Orthorhombic Cs2PdPt2Se4 from first principles

This crystal was built from Cs2Pd3Se4 (Fmmm) by replacing 66.7% of the Pd by Pt in an ordered pattern.

How was it computed?
VASP relaxed the cell in r2SCAN, with PBE PAW potentials (Se, Pd, Cs_sv, Pt), a 450 eV cutoff, Gaussian smearing of 0.02 eV. That geometry also served for the hybrid HSE06@PBE (GPAW). A copy was also relaxed with PBEsol (Quantum ESPRESSO) and LDA (VASP).

Computing times, on virtual CPUs of a shared Intel Xeon server
Method | k-points | One run
r2SCAN (VASP) | 5×5×5 | not given
r2SCAN (GPAW) | 5×5×5 | 14 min on 8 CPUs
PBEsol (Quantum ESPRESSO) | 5×5×5 | not given
LDA (VASP) | 5×5×5 | not given
HSE06@PBE (GPAW) | 3×3×3 | 3.8 min on 4 CPUs
One run is the wall time to compute the 9-atom cell from scratch, at fixed geometry with those k-points, plus any analysis of its bands, orbitals and charges, which differs between methods.

Spin-orbit coupling is left out of the properties listed below, though the crystal holds Pt.

Where are the atoms?
data_Cs2PdPt2Se4
_symmetry_space_group_name_H-M 'Fmmm'
_symmetry_Int_Tables_number 69
_cell_length_a 6.733
_cell_length_b 11.172
_cell_length_c 14.3
_cell_angle_alpha 90
_cell_angle_beta 90
_cell_angle_gamma 90
loop_
_atom_site_label
_atom_site_fract_x
_atom_site_fract_y
_atom_site_fract_z
Se1 0 0.1711 0.1108
Pd1 0 0 0
Pt1 0.25 0.25 0
Cs1 0 0 0.3497

What does the calculation predict?
Property | r2SCAN | HSE06@PBE | PBEsol | LDA
Band gap (eV) | 0.99 | 1.69 | 0.72 | 0.63
Formation energy (eV/atom) | −0.856 | n/a | −0.712 | −0.719
Volume per atom (Å³) | 29.88 | n/a | 28.38 | 27.12
Harmonic-mean electron mass (m_e) | n/a | n/a | n/a | 0.715
Harmonic-mean hole mass (m_e) | 1.02 | n/a | n/a | 0.65

In r2SCAN the gap is direct; the valence edge is mainly Pt d and Se p; the conduction edge is mainly Pd d and Se p.

What is known of its stability?
At 0 K, PBEsol finds no imaginary vibration at the zone centre. Its r2SCAN energy of mixing from Cs2Pd3Se4 and Cs2Pt3Se4 in the Fmmm structure is −4 meV/atom.